Relaxed structures: GaAl4As5

A uniaxial stress strained GaAl4As5 along [0001]. Positive strain is tensile. Indices refer to the conventional cell of the ordered crystal (R3m). On the cubic axes of the simpler crystal in which Al and Ga aren't told apart, [0001] is of the type <111>. The atoms and the rest of the lattice relaxed, so that the only stress is the imposed one.

GaAl4As5 (R3m), -1.2% uniaxial strain along [0001], relaxed in PBEsol (VASP):
{"group": "R3m", "cell": {"a": 4.026, "c": 48.561}, "sites": [["Al", "3a", 0, 0, 0.0001], ["Al", "3a", 0, 0, 0.2003], ["Al", "3a", 0, 0, 0.4001], ["Al", "3a", 0, 0, 0.8002], ["As", "3a", 0, 0, 0.1499], ["As", "3a", 0, 0, 0.3498], ["As", "3a", 0, 0, 0.5499], ["As", "3a", 0, 0, 0.7498], ["As", "3a", 0, 0, 0.9498], ["Ga", "3a", 0, 0, 0.6001]]}

GaAl4As5 (R3m), +1.2% uniaxial strain along [0001], relaxed in PBEsol (VASP):
{"group": "R3m", "cell": {"a": 4.006, "c": 49.741}, "sites": [["Al", "3a", 0, 0, 0.0002], ["Al", "3a", 0, 0, 0.2001], ["Al", "3a", 0, 0, 0.6002], ["Al", "3a", 0, 0, 0.8], ["As", "3a", 0, 0, 0.05], ["As", "3a", 0, 0, 0.2499], ["As", "3a", 0, 0, 0.4498], ["As", "3a", 0, 0, 0.6499], ["As", "3a", 0, 0, 0.8498], ["Ga", "3a", 0, 0, 0.4002]]}

GaAl4As5 (R3m), +2.4% uniaxial strain along [0001], relaxed in PBEsol (VASP):
{"group": "R3m", "cell": {"a": 3.997, "c": 50.33}, "sites": [["Al", "3a", 0, 0, 0.0003], ["Al", "3a", 0, 0, 0.2002], ["Al", "3a", 0, 0, 0.6003], ["Al", "3a", 0, 0, 0.8001], ["As", "3a", 0, 0, 0.0499], ["As", "3a", 0, 0, 0.2497], ["As", "3a", 0, 0, 0.4497], ["As", "3a", 0, 0, 0.6498], ["As", "3a", 0, 0, 0.8497], ["Ga", "3a", 0, 0, 0.4003]]}

GaAl4As5 (R3m), +2.4% uniaxial strain along [0001], other dimensions held, relaxed in PBEsol (VASP):
{"group": "R3m", "cell": {"a": 4.016, "c": 50.33}, "sites": [["Al", "3a", 0, 0, 0.0003], ["Al", "3a", 0, 0, 0.2002], ["Al", "3a", 0, 0, 0.6002], ["Al", "3a", 0, 0, 0.8], ["As", "3a", 0, 0, 0.0499], ["As", "3a", 0, 0, 0.2498], ["As", "3a", 0, 0, 0.4498], ["As", "3a", 0, 0, 0.6499], ["As", "3a", 0, 0, 0.8497], ["Ga", "3a", 0, 0, 0.4003]]}
